Trigonal BiMnAl2O6 from first principles

The starting structure is that of CrAl3O6 (R3), with Cr replaced by Mn, and the Al on one of its sites replaced by Bi.

Method
VASP relaxed the atoms and the lattice in PBE+U, with PBE PAW potentials (O, Al, Mn_pv, Bi), a 520 eV cutoff, Gaussian smearing of 0.05 eV, U = 3.9 eV on Mn d and 5×5×5 k-points along the computed cell's own vectors. r2SCAN was run once at that geometry, with no U, from the same starting spins. The spins are collinear and spin–orbit coupling is left out, so no moment has an orbital part. An atom's moment is the part within a sphere round it, so the atoms' moments needn't add up to the cell's. In a test, such moments on V to Ni lay typically 0.2 to 0.4 μB from measured ordered moments. In a test, a search of spin orders like the one below ended with antiparallel spins for three in four known antiferromagnets, and with parallel ones for seven in eight ferromagnets.

Computing times, on virtual CPUs of a shared Intel Xeon server
Method | k-points | Work | Runs | Total CPU time
PBE+U (VASP) | 5×5×5 | 1 cell of 10 atoms, relaxed | 7 | 94 min
r2SCAN (VASP) | 5×5×5 | 1 cell of 10 atoms, fixed geometry | 1 | 4.4 min
A total includes any relaxation, mostly from another method's geometry, and further runs for band edges, spin states, other properties or references, whose cells and meshes can differ.

A machine-learned potential finds that the relaxed structure, once disturbed, distorts and gains about 14 meV per atom or more. In a metal, r2SCAN tends to overstate moments. The PBE+U formation energy is against the pure elements, each relaxed by the same method but with no U on Mn. It includes the fitted corrections of Wang et al. (2021) that the Materials Project uses: −0.687 eV for each O and −1.668 eV for each Mn. In a test on known compounds, such values lay typically 0.05 eV per atom from measured enthalpies, and over 0.18 in one case of ten. It doesn't show whether the crystal is stable against other compounds.

Structure
The crystal is trigonal (R3). Its 10-atom cell in extended XYZ format, in Å:
10
Lattice="2.6179 1.5115 4.4979 -2.6179 1.5115 4.4979 0 -3.0229 4.4979" pbc="T T T"
O -1.521 0.511 7.834
O 1.203 1.062 7.834
O 0.318 -1.573 7.834
O -1.054 -1.749 5.542
O -0.988 1.787 5.542
O 2.042 -0.038 5.542
Al 0 0 1.972
Al 0 0 8.838
Mn 0 0 4.802
Bi 0 0 11.871

Spin moments in μB, in the same order of atoms:
PBE+U: −0.09 −0.09 −0.09 −0.03 −0.03 −0.03 0.00 0.00 4.20 0.02
r2SCAN: −0.04 −0.04 −0.04 0.00 0.00 0.00 0.00 0.00 3.94 0.02

Results
Net spin moment of the 10-atom cell: PBE+U gives 4.00 μB, r2SCAN gives 4.00 μB
Formation energy: PBE+U gives −2.499 eV/atom
Volume: PBE+U gives 10.68 Å³ per atom

In PBE+U the state given has parallel spins, and no gap or one of under 0.1 eV. Its spins started with sizes of 5 μB on Mn. The crystal was first relaxed from a start with parallel spins, and two other patterns of signs were then tried at that geometry. The first state is the one given. The nearest other had antiparallel spins that cancel, and lay 14 meV per atom of Mn above it. An order that wasn't tried may lie lower. The relaxation kept the symmetry of the atoms and their starting spins. Any distortions of under 0.02 Å were then averaged out.